Relaxed structures: Ca2MgAsSb

Films of Ca2MgAsSb with (100) faces were cut to different thicknesses. Each has the bulk's composition, and bare surfaces. Indices refer to the conventional cell of the ordered crystal (Cmc21). The in-plane lattice was held at the bulk's, and all atoms relaxed.

Ca2MgAsSb (Cmc21), relaxed in r2SCAN+D3(BJ):
{"group": "Cmc2_1", "cell": {"a": 4.388, "b": 16.405, "c": 7.594}, "sites": [["As", "4a", 0, 0.1759, 0.2561], ["Ca", "4a", 0, 0.0389, 0.5016], ["Ca", "4a", 0, 0.2107, 0.8695], ["Mg", "4a", 0, 0.4003, 0.6671], ["Sb", "4a", 0, 0.4316, 0.2949]]}

The (100) surface of Ca2MgAsSb (Cmc21), 4.4 Å film, relaxed in HSE06:
20
Lattice="7.6782 0 0 0 16.5509 0 0 0 15.1947" pbc="T T F"
Mg 2.793 1.068 6.319
Mg 6.632 15.483 6.319
Ca 3.982 8.083 6.51
Ca 0.143 8.468 6.51
Sb 5.681 1.602 6.611
As 5.929 6.045 6.631
As 2.089 10.506 6.631
Sb 1.842 14.949 6.611
Ca 0.126 4.019 7.387
Ca 3.965 12.532 7.387
Ca 3.965 4.256 7.808
Ca 0.126 12.295 7.808
As 2.089 2.231 8.564
Sb 1.842 6.673 8.583
Sb 5.681 9.878 8.583
As 5.929 14.32 8.564
Ca 0.143 0.192 8.685
Ca 3.982 16.359 8.685
Mg 6.632 7.207 8.876
Mg 2.793 9.343 8.876

The (100) surface of Ca2MgAsSb (Cmc21), 4.4 Å film, relaxed in PBEsol:
20
Lattice="7.5634 0 0 0 16.3451 0 0 0 15.1947" pbc="T T F"
Mg 2.726 1.07 6.321
Mg 6.508 15.275 6.321
Ca 3.91 7.989 6.506
Ca 0.128 8.356 6.506
Sb 5.609 1.609 6.631
As 5.841 5.968 6.607
As 2.059 10.377 6.607
Sb 1.827 14.736 6.631
Ca 0.149 3.982 7.384
Ca 3.93 12.363 7.384
Ca 3.93 4.19 7.811
Ca 0.149 12.155 7.811
As 2.059 2.204 8.588
Sb 1.827 6.564 8.563
Sb 5.609 9.782 8.563
As 5.841 14.141 8.588
Ca 0.128 0.184 8.688
Ca 3.91 16.161 8.688
Mg 6.508 7.103 8.873
Mg 2.726 9.242 8.873

The (100) surface of Ca2MgAsSb (Cmc21), 4.4 Å film, relaxed in r2SCAN:
20
Lattice="7.6718 0 0 0 16.5388 0 0 0 15.1947" pbc="T T F"
Mg 2.794 1.069 6.324
Mg 6.63 15.47 6.324
Ca 3.974 8.076 6.504
Ca 0.138 8.462 6.504
Sb 5.679 1.604 6.621
As 5.918 6.043 6.636
As 2.082 10.496 6.636
Sb 1.843 14.934 6.621
Ca 0.131 4.024 7.382
Ca 3.967 12.515 7.382
Ca 3.967 4.246 7.813
Ca 0.131 12.293 7.813
As 2.082 2.227 8.558
Sb 1.843 6.665 8.574
Sb 5.679 9.874 8.574
As 5.918 14.312 8.558
Ca 0.138 0.193 8.69
Ca 3.974 16.346 8.69
Mg 6.63 7.201 8.871
Mg 2.794 9.338 8.871

The (100) surface of Ca2MgAsSb (Cmc21), 4.4 Å film, relaxed in r2SCAN+D3(BJ):
20
Lattice="7.594 0 0 0 16.4056 0 0 0 15.1947" pbc="T T F"
Mg 2.754 1.07 6.324
Mg 6.551 15.335 6.324
Ca 3.924 8.021 6.495
Ca 0.127 8.385 6.495
Sb 5.626 1.6 6.601
As 5.859 5.995 6.61
As 2.062 10.411 6.61
Sb 1.829 14.805 6.601
Ca 0.144 3.994 7.369
Ca 3.941 12.412 7.369
Ca 3.941 4.209 7.825
Ca 0.144 12.196 7.825
As 2.062 2.208 8.585
Sb 1.829 6.603 8.594
Sb 5.626 9.803 8.594
As 5.859 14.198 8.585
Ca 0.127 0.182 8.699
Ca 3.924 16.224 8.699
Mg 6.551 7.133 8.87
Mg 2.754 9.273 8.87

The (100) surface of Ca2MgAsSb (Cmc21), 6.6 Å film, relaxed in HSE06:
30
Lattice="7.6782 0 0 0 16.5509 0 0 0 17.3893" pbc="T T F"
As 5.747 5.996 6.302
As 1.908 10.555 6.302
Sb 5.822 1.46 6.409
Sb 1.983 15.091 6.409
Mg 3.026 1.194 6.456
Mg 6.865 15.357 6.456
Ca 3.671 7.942 6.569
Ca 7.51 8.609 6.569
Ca 0.215 4.204 6.775
Ca 4.054 12.347 6.775
Ca 0.277 0.557 8.695
As 2.093 2.671 8.695
Ca 4.68 3.79 8.695
Sb 1.511 6.783 8.695
Mg 6.17 6.787 8.695
Mg 2.331 9.764 8.695
Sb 5.35 9.768 8.695
Ca 0.841 12.761 8.695
As 5.932 13.88 8.695
Ca 4.116 15.994 8.695
Ca 0.215 4.204 10.614
Ca 4.054 12.347 10.614
Ca 3.671 7.942 10.82
Ca 7.51 8.609 10.82
Mg 3.026 1.194 10.933
Mg 6.865 15.357 10.933
Sb 5.822 1.46 10.98
Sb 1.983 15.091 10.98
As 5.747 5.996 11.088
As 1.908 10.555 11.088

The (100) surface of Ca2MgAsSb (Cmc21), 6.6 Å film, relaxed in PBEsol:
30
Lattice="7.5634 0 0 0 16.3451 0 0 0 17.3893" pbc="T T F"
As 5.66 5.91 6.304
As 1.879 10.435 6.304
Mg 2.95 1.192 6.433
Sb 5.745 1.48 6.436
Sb 1.964 14.865 6.436
Mg 6.732 15.153 6.433
Ca 3.614 7.854 6.568
Ca 7.395 8.491 6.568
Ca 0.239 4.152 6.798
Ca 4.02 12.193 6.798
Ca 0.265 0.504 8.695
As 2.06 2.618 8.695
Ca 4.621 3.734 8.695
Sb 1.502 6.682 8.695
Mg 6.056 6.705 8.695
Mg 2.275 9.64 8.695
Sb 5.284 9.663 8.695
Ca 0.839 12.612 8.695
As 5.841 13.727 8.695
Ca 4.047 15.841 8.695
Ca 0.239 4.152 10.591
Ca 4.02 12.193 10.591
Ca 3.614 7.854 10.821
Ca 7.395 8.491 10.821
Mg 2.95 1.192 10.956
Sb 5.745 1.48 10.953
Sb 1.964 14.865 10.953
Mg 6.732 15.153 10.956
As 5.66 5.91 11.086
As 1.879 10.435 11.086

The (100) surface of Ca2MgAsSb (Cmc21), 6.6 Å film, relaxed in r2SCAN:
30
Lattice="7.6718 0 0 0 16.5388 0 0 0 17.3893" pbc="T T F"
As 5.738 5.982 6.319
As 1.902 10.557 6.319
Sb 5.819 1.46 6.423
Sb 1.983 15.079 6.423
Mg 3.023 1.199 6.455
Mg 6.859 15.339 6.455
Ca 3.669 7.933 6.569
Ca 7.504 8.606 6.569
Ca 0.213 4.19 6.77
Ca 4.049 12.349 6.77
Ca 0.275 0.55 8.695
As 2.089 2.659 8.695
Ca 4.67 3.79 8.695
Sb 1.514 6.787 8.695
Mg 6.18 6.781 8.695
Mg 2.344 9.758 8.695
Sb 5.349 9.752 8.695
Ca 0.834 12.749 8.695
As 5.924 13.88 8.695
Ca 4.111 15.989 8.695
Ca 0.213 4.19 10.62
Ca 4.049 12.349 10.62
Ca 3.669 7.933 10.821
Ca 7.504 8.606 10.821
Mg 3.023 1.199 10.934
Mg 6.859 15.339 10.934
Sb 5.819 1.46 10.967
Sb 1.983 15.079 10.967
As 5.738 5.982 11.07
As 1.902 10.557 11.07

The (100) surface of Ca2MgAsSb (Cmc21), 6.6 Å film, relaxed in r2SCAN+D3(BJ):
30
Lattice="7.594 0 0 0 16.4056 0 0 0 17.3893" pbc="T T F"
As 5.67 5.924 6.322
As 1.873 10.482 6.322
Mg 2.985 1.194 6.432
Sb 5.772 1.466 6.419
Sb 1.975 14.939 6.419
Mg 6.782 15.212 6.432
Ca 3.618 7.875 6.557
Ca 7.415 8.53 6.557
Ca 0.233 4.149 6.775
Ca 4.03 12.256 6.775
Ca 0.268 0.505 8.695
As 2.072 2.611 8.695
Ca 4.625 3.772 8.695
Sb 1.503 6.718 8.695
Mg 6.103 6.735 8.695
Mg 2.306 9.67 8.695
Sb 5.3 9.688 8.695
Ca 0.828 12.633 8.695
As 5.869 13.794 8.695
Ca 4.065 15.901 8.695
Ca 0.233 4.149 10.614
Ca 4.03 12.256 10.614
Ca 3.618 7.875 10.832
Ca 7.415 8.53 10.832
Mg 2.985 1.194 10.958
Sb 5.772 1.466 10.97
Sb 1.975 14.939 10.97
Mg 6.782 15.212 10.958
As 5.67 5.924 11.067
As 1.873 10.482 11.067

The (100) surface of Ca2MgAsSb (Cmc21), 8.8 Å film, relaxed in HSE06:
40
Lattice="7.6782 0 0 0 16.5509 0 0 0 19.584" pbc="T T F"
Mg 2.943 1.187 6.424
Sb 5.741 1.448 6.398
Sb 1.902 15.103 6.398
Mg 6.783 15.364 6.424
As 5.74 5.95 6.452
As 1.901 10.601 6.452
Ca 3.734 7.963 6.627
Ca 7.573 8.588 6.627
Ca 0.251 4.244 6.784
Ca 4.09 12.307 6.784
As 2.005 2.707 8.496
Ca 4.715 3.714 8.541
Ca 0.876 12.837 8.541
As 5.845 13.844 8.496
Ca 0.056 0.623 8.716
Sb 1.615 6.888 8.687
Sb 5.454 9.663 8.687
Ca 3.895 15.927 8.716
Mg 6.382 6.738 8.809
Mg 2.543 9.813 8.809
Mg 2.543 1.537 10.775
Mg 6.382 15.014 10.775
Sb 5.454 1.387 10.897
Ca 3.895 7.652 10.868
Ca 0.056 8.899 10.868
Sb 1.615 15.164 10.897
Ca 0.876 4.562 11.043
Ca 4.715 11.989 11.043
As 5.845 5.569 11.088
As 2.005 10.982 11.088
Ca 4.09 4.032 12.8
Ca 0.251 12.519 12.8
Ca 7.573 0.312 12.956
Ca 3.734 16.239 12.956
As 1.901 2.326 13.131
As 5.74 14.225 13.131
Sb 1.902 6.828 13.186
Mg 6.783 7.089 13.16
Mg 2.943 9.462 13.16
Sb 5.741 9.723 13.186

The (100) surface of Ca2MgAsSb (Cmc21), 8.8 Å film, relaxed in PBEsol:
40
Lattice="7.5634 0 0 0 16.3451 0 0 0 19.584" pbc="T T F"
Mg 2.867 1.188 6.443
As 5.646 5.865 6.425
As 1.864 10.481 6.425
Mg 6.649 15.157 6.443
Sb 5.661 1.465 6.462
Sb 1.879 14.88 6.462
Ca 3.678 7.878 6.595
Ca 7.46 8.467 6.595
Ca 0.286 4.229 6.834
Ca 4.068 12.116 6.834
As 1.969 2.67 8.55
Ca 4.644 3.698 8.576
Ca 0.863 12.647 8.576
As 5.751 13.675 8.55
Ca 0.055 0.581 8.738
Sb 1.612 6.773 8.659
Sb 5.394 9.572 8.659
Ca 3.837 15.764 8.738
Mg 6.267 6.674 8.772
Mg 2.485 9.671 8.772
Mg 2.485 1.499 10.812
Ca 3.837 7.591 10.846
Ca 0.055 8.754 10.846
Mg 6.267 14.846 10.812
Sb 5.394 1.4 10.925
Sb 1.612 14.945 10.925
Ca 0.863 4.475 11.008
As 5.751 5.502 11.034
As 1.969 10.843 11.034
Ca 4.644 11.87 11.008
Ca 4.068 3.944 12.75
Ca 0.286 12.401 12.75
Ca 7.46 0.295 12.989
Ca 3.678 16.05 12.989
Sb 1.879 6.708 13.122
Mg 6.649 6.984 13.141
Mg 2.867 9.361 13.141
Sb 5.661 9.637 13.122
As 1.864 2.308 13.159
As 5.646 14.037 13.159

The (100) surface of Ca2MgAsSb (Cmc21), 8.8 Å film, relaxed in r2SCAN:
40
Lattice="7.6718 0 0 0 16.5388 0 0 0 19.584" pbc="T T F"
Mg 2.935 1.193 6.43
Sb 5.732 1.445 6.414
Sb 1.897 15.094 6.414
Mg 6.771 15.345 6.43
As 5.73 5.935 6.47
As 1.894 10.604 6.47
Ca 3.732 7.952 6.628
Ca 7.567 8.586 6.628
Ca 0.26 4.245 6.783
Ca 4.096 12.294 6.783
As 2 2.7 8.503
Ca 4.708 3.713 8.538
Ca 0.873 12.826 8.538
As 5.836 13.838 8.503
Ca 0.055 0.623 8.717
Sb 1.616 6.886 8.682
Sb 5.452 9.653 8.682
Ca 3.891 15.916 8.717
Mg 6.385 6.731 8.81
Mg 2.549 9.808 8.81
Mg 2.549 1.539 10.774
Mg 6.385 15 10.774
Sb 5.452 1.384 10.902
Ca 3.891 7.647 10.867
Ca 0.055 8.892 10.867
Sb 1.616 15.155 10.902
Ca 0.873 4.557 11.046
Ca 4.708 11.982 11.046
As 5.836 5.569 11.081
As 2 10.97 11.081
Ca 4.096 4.025 12.8
Ca 0.26 12.514 12.8
Ca 7.567 0.317 12.956
Ca 3.732 16.222 12.956
As 1.894 2.334 13.114
As 5.73 14.205 13.114
Sb 1.897 6.824 13.17
Mg 6.771 7.076 13.154
Mg 2.935 9.463 13.154
Sb 5.732 9.714 13.17

The (100) surface of Ca2MgAsSb (Cmc21), 8.8 Å film, relaxed in r2SCAN+D3(BJ):
40
Lattice="7.594 0 0 0 16.4056 0 0 0 19.584" pbc="T T F"
Mg 2.899 1.189 6.431
Sb 5.685 1.453 6.426
As 5.666 5.882 6.448
As 1.869 10.524 6.448
Sb 1.888 14.953 6.426
Mg 6.696 15.217 6.431
Ca 3.689 7.901 6.597
Ca 7.486 8.505 6.597
Ca 0.269 4.198 6.786
Ca 4.066 12.208 6.786
As 1.977 2.663 8.532
As 5.774 13.743 8.532
Ca 4.66 3.702 8.562
Ca 0.863 12.703 8.562
Ca 0.049 0.586 8.733
Sb 1.613 6.811 8.665
Sb 5.41 9.594 8.665
Ca 3.846 15.82 8.733
Mg 6.31 6.687 8.783
Mg 2.514 9.719 8.783
Mg 2.514 1.516 10.801
Mg 6.31 14.89 10.801
Sb 5.41 1.391 10.918
Ca 3.846 7.617 10.851
Ca 0.049 8.789 10.851
Sb 1.613 15.014 10.918
Ca 0.863 4.501 11.022
Ca 4.66 11.905 11.022
As 5.774 5.54 11.052
As 1.977 10.866 11.052
Ca 4.066 4.005 12.798
Ca 0.269 12.401 12.798
Ca 7.486 0.302 12.987
Ca 3.689 16.104 12.987
As 1.869 2.321 13.136
As 5.666 14.084 13.136
Sb 1.888 6.75 13.158
Mg 6.696 7.014 13.153
Mg 2.899 9.391 13.153
Sb 5.685 9.655 13.158
